Relaxed structures: NaLaFeTaO6

Hydrostatic pressure was applied to NaLaFeTaO6. The atoms and the lattice relaxed at each pressure.

NaLaFeTaO6 (F-43m), at 6 GPa, spin-polarized, relaxed in PBEsol (GPAW) (doubtful):
{"group": "F-43m", "cell": {"a": 7.621}, "sites": [["Fe", "4a", 0, 0, 0], ["La", "4d", 0.25, 0.25, 0.75], ["Na", "4c", 0.25, 0.25, 0.25], ["O", "24f", 0, 0, 0.2442], ["Ta", "4b", 0, 0, 0.5]]}

NaLaFeTaO6 (F-43m), at 9 GPa, spin-polarized, relaxed in PBEsol (GPAW) (doubtful):
{"group": "F-43m", "cell": {"a": 7.589}, "sites": [["Fe", "4a", 0, 0, 0], ["La", "4d", 0.25, 0.25, 0.75], ["Na", "4c", 0.25, 0.25, 0.25], ["O", "24f", 0, 0, 0.244], ["Ta", "4b", 0, 0, 0.5]]}
